Relaxed structures: PbSi3CGe3

Biaxial strain was applied to PbSi3CGe3 in the (100) plane. Positive strain is tensile. Indices refer to the conventional cell of the ordered crystal (Pmm2). The atoms and the rest of the lattice relaxed, so that the only stress is the imposed one.

PbSi3CGe3 (Pmm2), unstable to distortion according to a learned potential, relaxed in PBEsol (VASP):
{"group": "Pmm2", "cell": {"a": 3.608, "b": 7.981, "c": 5.397}, "sites": [["C", "1a", 0, 0, 0.7471], ["Ge", "1b", 0, 0.5, 0.8277], ["Ge", "2h", 0.5, 0.1942, 0.2425], ["Pb", "1d", 0.5, 0.5, 0.4361], ["Si", "1c", 0.5, 0, 0.5737], ["Si", "2g", 0, 0.193, 0.9652]]}

PbSi3CGe3 (Pmm2), -1% biaxial strain in the (100) plane, relaxed in PBEsol (VASP):
{"group": "Pmm2", "cell": {"a": 3.636, "b": 7.905, "c": 5.343}, "sites": [["C", "1a", 0, 0, 0.7458], ["Ge", "1b", 0, 0.5, 0.8267], ["Ge", "2h", 0.5, 0.1941, 0.2415], ["Pb", "1d", 0.5, 0.5, 0.4377], ["Si", "1c", 0.5, 0, 0.5757], ["Si", "2g", 0, 0.1937, 0.9656]]}

PbSi3CGe3 (Pmm2), +1% biaxial strain in the (100) plane, relaxed in PBEsol (VASP):
{"group": "Pmm2", "cell": {"a": 3.583, "b": 8.064, "c": 5.451}, "sites": [["C", "1a", 0, 0, 0.7486], ["Ge", "1b", 0, 0.5, 0.8281], ["Ge", "2h", 0.5, 0.1945, 0.2434], ["Pb", "1d", 0.5, 0.5, 0.435], ["Si", "1c", 0.5, 0, 0.5714], ["Si", "2g", 0, 0.1923, 0.9651]]}

PbSi3CGe3 (Pmm2), +2% biaxial strain in the (100) plane, relaxed in PBEsol (VASP):
{"group": "Pmm2", "cell": {"a": 3.565, "b": 8.144, "c": 5.505}, "sites": [["C", "1a", 0, 0, 0.7497], ["Ge", "1b", 0, 0.5, 0.828], ["Ge", "2h", 0.5, 0.1945, 0.2441], ["Pb", "1d", 0.5, 0.5, 0.4338], ["Si", "1c", 0.5, 0, 0.57], ["Si", "2g", 0, 0.1913, 0.9652]]}

PbSi3CGe3 (Pmm2), +2% biaxial strain in the (100) plane, other dimensions held, relaxed in PBEsol (VASP):
{"group": "Pmm2", "cell": {"a": 3.606, "b": 8.144, "c": 5.505}, "sites": [["C", "1a", 0, 0, 0.7496], ["Ge", "1b", 0, 0.5, 0.827], ["Ge", "2h", 0.5, 0.1944, 0.2429], ["Pb", "1d", 0.5, 0.5, 0.4348], ["Si", "1c", 0.5, 0, 0.5703], ["Si", "2g", 0, 0.1907, 0.9662]]}
